Relaxed structures: Cu2SO4

One point defect at a time was put into Cu2SO4: O vacancy; Cu-on-S antisite; S-on-Cu antisite. The perfect cell has 28 atoms. Its lattice was held, and the atoms relaxed.

Cu2SO4 (Fddd), relaxed in r2SCAN+D3(BJ):
{"group": "Fddd", "origin": 2, "cell": {"a": 4.318, "b": 10.905, "c": 14.499}, "sites": [["Cu", "16g", 0.125, 0.125, 0.43], ["O", "32h", 0.0699, 0.2971, 0.4354], ["S", "8a", 0.125, 0.125, 0.125]]}

Cu2SO4 (Fddd), relaxed in rVV10:
{"group": "Fddd", "origin": 2, "cell": {"a": 4.437, "b": 11.007, "c": 14.82}, "sites": [["Cu", "16g", 0.125, 0.125, 0.3216], ["O", "32h", 0.0679, 0.2969, 0.9354], ["S", "8b", 0.125, 0.125, 0.625]]}

Cu2SO4 (started in Fddd), relaxed in r2SCAN+rVV10:
{"group": "C2/c", "cell": {"a": 4.298, "b": 14.482, "c": 5.866, "beta": 111.49}, "sites": [["Cu", "4e", 0, 0.1803, 0.75], ["Cu", "4e", 0, 0.4304, 0.25], ["O", "8f", 0.118, 0.1855, 0.0942], ["O", "8f", 0.2262, 0.4355, 0.5943], ["S", "4e", 0, 0.125, 0.25]]}

A neutral O vacancy in Cu2SO4 (Fddd), 28-atom cell, relaxed in r2SCAN+D3(BJ):
27
Lattice="2.1592 5.4526 0 -2.1592 0 7.2497 6.4777 -5.4526 0" pbc="T T T"
Cu 3.395 -2.701 0.811
O 7.324 -0.883 0.818
O 1.202 0.784 0.824
O 5.699 0.871 0.804
Cu 0.978 2.675 0.842
O 2.924 -0.87 0.871
O 4.01 1.879 2.706
O 6.325 -3.509 2.839
O 4.599 -1.831 2.784
Cu 4.351 0.016 2.845
O 2.354 3.62 2.784
Cu -0.087 0.058 2.886
S 3.212 2.741 3.617
S 5.565 -2.543 3.757
Cu 2.159 0.004 4.437
O 1.936 -1.882 4.468
Cu 6.432 -0.006 4.456
O 2.387 1.89 4.511
O 4.731 -3.469 4.639
O 5.166 0.748 6.244
Cu 3.313 -2.8 6.317
O 1.289 4.545 6.304
O 3.417 -0.888 6.379
O 0.781 0.825 6.372
Cu 1.061 2.683 6.518
S -0.07 -0.04 7.224
S 4.322 -0.042 7.189

A neutral O vacancy in Cu2SO4 (Fddd), 28-atom cell, relaxed in rVV10:
27
Lattice="2.2185 5.5034 0 -2.2185 0 7.41 6.6554 -5.5034 0" pbc="T T T"
Cu 3.46 -2.731 0.801
O 7.514 -0.89 0.836
O 5.853 0.876 0.818
Cu 1.018 2.701 0.831
O 3.005 -0.879 0.895
O 1.254 0.794 0.85
O 4.116 1.894 2.766
O 2.423 3.646 2.834
O 6.486 -3.554 2.902
O 4.732 -1.849 2.855
Cu 4.477 0.014 2.931
Cu -0.095 0.049 2.97
S 3.295 2.762 3.692
S 5.722 -2.571 3.844
Cu 2.21 0.001 4.501
Cu 6.61 0.031 4.526
O 1.967 -1.899 4.567
O 2.455 1.899 4.602
O 4.877 -3.502 4.757
O 5.303 0.767 6.393
Cu 3.393 -2.821 6.49
O 3.53 -0.894 6.508
O 0.799 0.834 6.515
O 1.336 4.585 6.454
Cu 1.091 2.707 6.678
S 4.44 -0.04 7.347
S -0.064 -0.04 7.39

A neutral O vacancy in Cu2SO4 (Fddd), 28-atom cell, relaxed in r2SCAN+rVV10:
27
Lattice="2.1489 5.4584 0 -2.1489 0 7.2411 6.4466 -5.4584 0" pbc="T T T"
Cu 3.383 -2.704 0.821
O 7.292 -0.884 0.819
O 1.188 0.784 0.821
O 5.666 0.872 0.807
Cu 0.971 2.678 0.846
O 2.912 -0.869 0.874
O 3.997 1.881 2.7
O 6.296 -3.516 2.83
O 4.576 -1.833 2.781
Cu 4.333 0.016 2.839
O 2.339 3.622 2.774
Cu -0.088 0.056 2.874
S 3.197 2.743 3.61
S 5.543 -2.547 3.753
Cu 2.148 0.005 4.434
O 1.93 -1.884 4.463
Cu 6.406 -0.005 4.461
O 2.371 1.892 4.506
O 4.708 -3.471 4.637
O 5.142 0.75 6.235
Cu 3.295 -2.801 6.306
O 1.281 4.549 6.292
O 3.393 -0.887 6.372
O 0.783 0.826 6.363
Cu 1.059 2.685 6.507
S -0.069 -0.04 7.215
S 4.299 -0.041 7.182

A neutral S-on-Cu antisite in Cu2SO4 (Fddd), 28-atom cell, spin-polarized, relaxed in r2SCAN+D3(BJ):
28
Lattice="2.1592 5.4526 0 -2.1592 0 7.2497 6.4777 -5.4526 0" pbc="T T T"
S 2.134 0.204 0.025
S 6.433 -0.055 0.108
O 1.326 1.168 0.741
Cu 2.057 3.196 0.683
Cu 3.106 -2.679 0.889
O 7.262 -0.858 1.021
O 2.775 -0.73 0.989
O 5.606 0.812 0.975
O 4.437 -1.989 2.55
Cu 4.295 -0.06 2.68
O 4.106 1.871 2.687
O 6.146 -3.659 2.782
O 2.348 3.518 2.79
Cu -0.082 -0.059 2.953
S 5.267 -2.761 3.544
S 3.177 2.575 3.6
O 2.315 1.589 4.247
O 6.037 -1.814 4.364
Cu 2.191 -0.263 4.363
Cu 6.271 0.038 4.392
O 4.388 -3.538 4.457
O 1.766 -2.09 4.611
O -0.688 -0.448 6.167
O 5.081 0.784 6.437
Cu 3.167 -2.8 6.514
O 3.435 -0.943 6.511
O 1.215 0.901 6.589
S 1.425 2.607 6.648

A neutral S-on-Cu antisite in Cu2SO4 (Fddd), 28-atom cell, spin-polarized, relaxed in rVV10:
28
Lattice="2.2185 5.5034 0 -2.2185 0 7.41 6.6554 -5.5034 0" pbc="T T T"
S 6.605 -0.053 0.106
S 2.184 0.15 0.054
Cu 2.016 3.211 0.668
Cu 3.144 -2.741 0.775
O 1.39 1.101 0.843
O 2.898 -0.804 0.989
O 5.724 0.823 0.953
O 7.394 -0.879 1.072
O 4.588 -1.979 2.656
O 4.215 1.892 2.745
O 6.334 -3.662 2.844
Cu 4.408 -0.05 2.765
O 2.444 3.58 2.828
Cu -0.051 -0.03 3.017
S 5.437 -2.769 3.643
S 3.286 2.632 3.669
Cu 2.257 -0.217 4.439
O 2.404 1.661 4.368
O 6.227 -1.831 4.503
Cu 6.488 0.038 4.46
O 4.555 -3.579 4.57
O 1.838 -2.065 4.685
O -0.76 -0.511 6.369
O 3.572 -0.944 6.606
O 5.253 0.8 6.622
Cu 3.278 -2.817 6.691
O 1.182 0.874 6.706
S 1.347 2.633 6.756

A neutral S-on-Cu antisite in Cu2SO4 (Fddd), 28-atom cell, spin-polarized, relaxed in r2SCAN+rVV10:
28
Lattice="2.1489 5.4584 0 -2.1489 0 7.2411 6.4466 -5.4584 0" pbc="T T T"
S 2.119 0.204 0.021
S 6.403 -0.053 0.109
O 1.306 1.172 0.729
Cu 2.033 3.182 0.681
Cu 3.091 -2.678 0.896
O 7.235 -0.854 1.022
O 2.754 -0.726 0.994
O 5.577 0.815 0.977
O 4.414 -1.988 2.546
Cu 4.277 -0.058 2.678
O 4.091 1.874 2.686
O 6.123 -3.661 2.771
O 2.332 3.522 2.788
Cu -0.079 -0.058 2.941
S 5.247 -2.763 3.538
S 3.161 2.578 3.599
O 2.297 1.589 4.242
O 6.019 -1.816 4.357
Cu 2.183 -0.264 4.364
Cu 6.248 0.037 4.394
O 4.369 -3.541 4.452
O 1.759 -2.093 4.612
O -0.69 -0.456 6.155
O 5.058 0.786 6.425
Cu 3.157 -2.803 6.507
O 3.415 -0.943 6.506
O 1.212 0.898 6.577
S 1.42 2.609 6.638
